Relaxed structures: CaGa2

Films of CaGa2 with (11-20) faces were cut to different thicknesses. Each has the bulk's composition, and bare surfaces. The in-plane lattice was held at the bulk's, and all atoms relaxed.

CaGa2 (P63/mmc), relaxed in PBE:
{"group": "P6_3/mmc", "cell": {"a": 4.503, "c": 7.374}, "sites": [["Ca", "2b", 0, 0, 0.25], ["Ga", "4f", "1/3", "2/3", 0.043]]}

The (11-20) surface of CaGa2 (P63/mmc), 4.5 Å film, relaxed in PBE:
12
Lattice="7.3743 0 0 0 7.7992 0 0 0 15.2598" pbc="T T F"
Ca 1.844 3.886 6.353
Ca 5.531 3.913 6.353
Ga 4.006 1.251 6.574
Ga 7.055 1.251 6.574
Ga 0.319 6.548 6.574
Ga 3.368 6.548 6.574
Ga 0.319 2.648 8.686
Ga 3.368 2.648 8.686
Ga 4.006 5.151 8.686
Ga 7.055 5.151 8.686
Ca 5.531 0.013 8.907
Ca 1.844 7.786 8.907

The (11-20) surface of CaGa2 (P63/mmc), 6.8 Å film, relaxed in PBE:
18
Lattice="7.3743 0 0 0 7.7992 0 0 0 17.5196" pbc="T T F"
Ga 4.21 1.289 6.414
Ga 6.851 1.289 6.414
Ca 1.844 3.547 6.359
Ca 5.531 4.252 6.359
Ga 0.523 6.51 6.414
Ga 3.164 6.51 6.414
Ca 1.844 0.465 8.76
Ga 4.177 2.589 8.76
Ga 6.885 2.589 8.76
Ga 0.489 5.211 8.76
Ga 3.198 5.211 8.76
Ca 5.531 7.334 8.76
Ga 4.21 1.289 11.105
Ga 6.851 1.289 11.105
Ga 0.523 6.51 11.105
Ga 3.164 6.51 11.105
Ca 1.844 3.547 11.16
Ca 5.531 4.252 11.16

The (11-20) surface of CaGa2 (P63/mmc), 9.0 Å film, relaxed in PBE:
24
Lattice="7.3743 0 0 0 7.7992 0 0 0 19.7795" pbc="T T F"
Ca 1.844 3.744 6.326
Ca 5.531 4.055 6.326
Ga 4.107 1.246 6.412
Ga 6.955 1.246 6.412
Ga 0.419 6.553 6.412
Ga 3.268 6.553 6.412
Ga 0.19 2.571 8.658
Ga 3.497 2.571 8.658
Ga 3.877 5.228 8.658
Ga 7.184 5.228 8.658
Ca 1.844 0.032 8.885
Ca 5.531 7.768 8.885
Ca 1.844 3.931 10.894
Ca 5.531 3.868 10.894
Ga 3.877 1.329 11.121
Ga 7.184 1.329 11.121
Ga 0.19 6.471 11.121
Ga 3.497 6.471 11.121
Ga 0.419 2.653 13.367
Ga 3.268 2.653 13.367
Ga 4.107 5.146 13.367
Ga 6.955 5.146 13.367
Ca 5.531 0.155 13.453
Ca 1.844 7.644 13.453
